Relaxed structures: MoRh

Shear strain was applied to MoRh between [100] and [001]. The strain is the decrease of the right angle between them, in hundredths of a radian. Only the atoms relaxed in the strained cells.

MoRh (Pmma), relaxed in optB88-vdW (VASP):
{"group": "Pmma", "cell": {"a": 4.426, "b": 2.752, "c": 4.838}, "sites": [["Mo", "2e", 0.25, 0, 0.8287], ["Rh", "2f", 0.25, 0.5, 0.3265]]}

MoRh (Pmma), relaxed in r2SCAN+D3(BJ)-ATM (our DFT code):
{"group": "Pmma", "cell": {"a": 4.395, "b": 2.727, "c": 4.799}, "sites": [["Mo", "2e", 0.25, 0, 0.8286], ["Rh", "2f", 0.25, 0.5, 0.3267]]}

MoRh (Pmma), relaxed in MS-PBEl (VASP):
{"group": "Pmma", "cell": {"a": 4.403, "b": 2.729, "c": 4.802}, "sites": [["Mo", "2e", 0.25, 0, 0.8283], ["Rh", "2f", 0.25, 0.5, 0.3272]]}

MoRh (Pmma), +1.5% shear strain between [100] and [001], relaxed in r2SCAN (our DFT code):
{"group": "P2/m", "cell": {"a": 4.402, "b": 2.734, "c": 4.812, "beta": 90.86}, "sites": [["Mo", "2m", 0.243, 0, 0.1718], ["Rh", "2n", 0.2524, 0.5, 0.6736]]}

MoRh (Pmma), +1.5% shear strain between [100] and [001], relaxed in PBEsol (our DFT code):
{"group": "P2/m", "cell": {"a": 4.382, "b": 2.721, "c": 4.78, "beta": 90.86}, "sites": [["Mo", "2m", 0.2468, 0, 0.1719], ["Rh", "2n", 0.2511, 0.5, 0.6733]]}

MoRh (Pmma), +1.5% shear strain between [100] and [001], relaxed in optB88-vdW (VASP):
{"group": "P2/m", "cell": {"a": 4.427, "b": 2.752, "c": 4.838, "beta": 90.86}, "sites": [["Mo", "2m", 0.2454, 0, 0.1715], ["Rh", "2n", 0.2516, 0.5, 0.6737]]}

MoRh (Pmma), +1.5% shear strain between [100] and [001], relaxed in r2SCAN+D3(BJ)-ATM (our DFT code):
{"group": "P2/m", "cell": {"a": 4.395, "b": 2.728, "c": 4.799, "beta": 90.86}, "sites": [["Mo", "2m", 0.2438, 0, 0.1717], ["Rh", "2n", 0.2522, 0.5, 0.6735]]}

MoRh (Pmma), +1.5% shear strain between [100] and [001], relaxed in MS-PBEl (VASP):
{"group": "P2/m", "cell": {"a": 4.403, "b": 2.729, "c": 4.803, "beta": 90.86}, "sites": [["Mo", "2m", 0.2464, 0, 0.1719], ["Rh", "2n", 0.2514, 0.5, 0.6729]]}

MoRh (Pmma), +1.5% shear strain between [100] and [001], relaxed in HSE06 (our DFT code):
{"group": "P2/m", "cell": {"a": 4.378, "b": 2.711, "c": 4.792, "beta": 90.86}, "sites": [["Mo", "2m", 0.2361, 0, 0.1718], ["Rh", "2n", 0.2547, 0.5, 0.6743]]}

MoRh (Pmma), +1.5% shear strain between [100] and [001], relaxed in LDA (SIESTA):
{"group": "P2/m", "cell": {"a": 4.364, "b": 2.711, "c": 4.761, "beta": 90.86}, "sites": [["Mo", "2m", 0.2479, 0, 0.1716], ["Rh", "2n", 0.2509, 0.5, 0.673]]}

MoRh (Pmma), +3% shear strain between [100] and [001], relaxed in r2SCAN (our DFT code):
{"group": "P2/m", "cell": {"a": 4.402, "b": 2.734, "c": 4.812, "beta": 91.72}, "sites": [["Mo", "2m", 0.2407, 0, 0.1724], ["Rh", "2n", 0.2534, 0.5, 0.674]]}

MoRh (Pmma), +3% shear strain between [100] and [001], relaxed in PBEsol (our DFT code):
{"group": "P2/m", "cell": {"a": 4.382, "b": 2.721, "c": 4.781, "beta": 91.72}, "sites": [["Mo", "2m", 0.2444, 0, 0.1723], ["Rh", "2n", 0.252, 0.5, 0.6737]]}

MoRh (Pmma), +3% shear strain between [100] and [001], relaxed in optB88-vdW (VASP):
{"group": "P2/m", "cell": {"a": 4.427, "b": 2.752, "c": 4.838, "beta": 91.72}, "sites": [["Mo", "2m", 0.2425, 0, 0.1721], ["Rh", "2n", 0.2527, 0.5, 0.6741]]}

MoRh (Pmma), +3% shear strain between [100] and [001], relaxed in r2SCAN+D3(BJ)-ATM (our DFT code):
{"group": "P2/m", "cell": {"a": 4.395, "b": 2.728, "c": 4.799, "beta": 91.72}, "sites": [["Mo", "2m", 0.2401, 0, 0.1724], ["Rh", "2n", 0.2537, 0.5, 0.674]]}

MoRh (Pmma), +3% shear strain between [100] and [001], relaxed in MS-PBEl (VASP):
{"group": "P2/m", "cell": {"a": 4.403, "b": 2.729, "c": 4.803, "beta": 91.72}, "sites": [["Mo", "2m", 0.2435, 0, 0.1724], ["Rh", "2n", 0.2527, 0.5, 0.6733]]}

MoRh (Pmma), +3% shear strain between [100] and [001], relaxed in HSE06 (our DFT code):
{"group": "P2/m", "cell": {"a": 4.378, "b": 2.711, "c": 4.792, "beta": 91.72}, "sites": [["Mo", "2m", 0.2345, 0, 0.1726], ["Rh", "2n", 0.2554, 0.5, 0.6747]]}

MoRh (Pmma), +3% shear strain between [100] and [001], relaxed in LDA (SIESTA):
{"group": "P2/m", "cell": {"a": 4.365, "b": 2.711, "c": 4.761, "beta": 91.72}, "sites": [["Mo", "2m", 0.2462, 0, 0.172], ["Rh", "2n", 0.2515, 0.5, 0.6733]]}

MoRh (Pmma), +4.5% shear strain between [100] and [001], relaxed in r2SCAN (our DFT code):
{"group": "P2/m", "cell": {"a": 4.403, "b": 2.734, "c": 4.813, "beta": 92.58}, "sites": [["Mo", "2m", 0.2385, 0, 0.1733], ["Rh", "2n", 0.2543, 0.5, 0.6747]]}

MoRh (Pmma), +4.5% shear strain between [100] and [001], relaxed in PBEsol (our DFT code):
{"group": "P2/m", "cell": {"a": 4.383, "b": 2.721, "c": 4.781, "beta": 92.58}, "sites": [["Mo", "2m", 0.2424, 0, 0.173], ["Rh", "2n", 0.2528, 0.5, 0.6742]]}

MoRh (Pmma), +4.5% shear strain between [100] and [001], relaxed in optB88-vdW (VASP):
{"group": "P2/m", "cell": {"a": 4.428, "b": 2.752, "c": 4.839, "beta": 92.58}, "sites": [["Mo", "2m", 0.2404, 0, 0.173], ["Rh", "2n", 0.2535, 0.5, 0.6747]]}

MoRh (Pmma), +4.5% shear strain between [100] and [001], relaxed in r2SCAN+D3(BJ)-ATM (our DFT code):
{"group": "P2/m", "cell": {"a": 4.396, "b": 2.728, "c": 4.8, "beta": 92.58}, "sites": [["Mo", "2m", 0.2377, 0, 0.1734], ["Rh", "2n", 0.2547, 0.5, 0.6748]]}

MoRh (Pmma), +4.5% shear strain between [100] and [001], relaxed in MS-PBEl (VASP):
{"group": "P2/m", "cell": {"a": 4.404, "b": 2.729, "c": 4.804, "beta": 92.58}, "sites": [["Mo", "2m", 0.2414, 0, 0.1732], ["Rh", "2n", 0.2535, 0.5, 0.674]]}

MoRh (Pmma), +4.5% shear strain between [100] and [001], relaxed in HSE06 (our DFT code):
{"group": "P2/m", "cell": {"a": 4.379, "b": 2.711, "c": 4.793, "beta": 92.58}, "sites": [["Mo", "2m", 0.2331, 0, 0.1737], ["Rh", "2n", 0.2562, 0.5, 0.6753]]}

MoRh (Pmma), +4.5% shear strain between [100] and [001], relaxed in LDA (SIESTA):
{"group": "P2/m", "cell": {"a": 4.365, "b": 2.711, "c": 4.762, "beta": 92.58}, "sites": [["Mo", "2m", 0.2443, 0, 0.1727], ["Rh", "2n", 0.2522, 0.5, 0.6739]]}
